Relaxed structures: FeCo2Ni

One point defect at a time was put into FeCo2Ni: Fe vacancy; Co vacancy (site 1 of 2). The perfect cell has 32 atoms. Its lattice was held, and the atoms relaxed.

A neutral Co vacancy (site 1 of 2) in FeCo2Ni (I-4m2), 32-atom cell, spin-polarized, relaxed in PBEsol (Quantum ESPRESSO):
{"group": "I-4m2", "cell": {"a": 6.984, "c": 13.885}, "sites": [["Co", "2b", 0, 0, 0.5], ["Co", "4f", 0, 0.5, 0.5003], ["Co", "8h", 0.2492, 0.2508, 0.75], ["Co", "8i", 0, 0.2499, 0.624], ["Co", "8i", 0, 0.2506, 0.1258], ["Fe", "2c", 0, 0.5, 0.25], ["Fe", "2d", 0, 0.5, 0.75], ["Fe", "4e", 0, 0, 0.2497], ["Fe", "8g", 0.2452, 0.2452, 0], ["Ni", "8i", 0, 0.2472, 0.8759], ["Ni", "8i", 0, 0.2501, 0.3754]]}
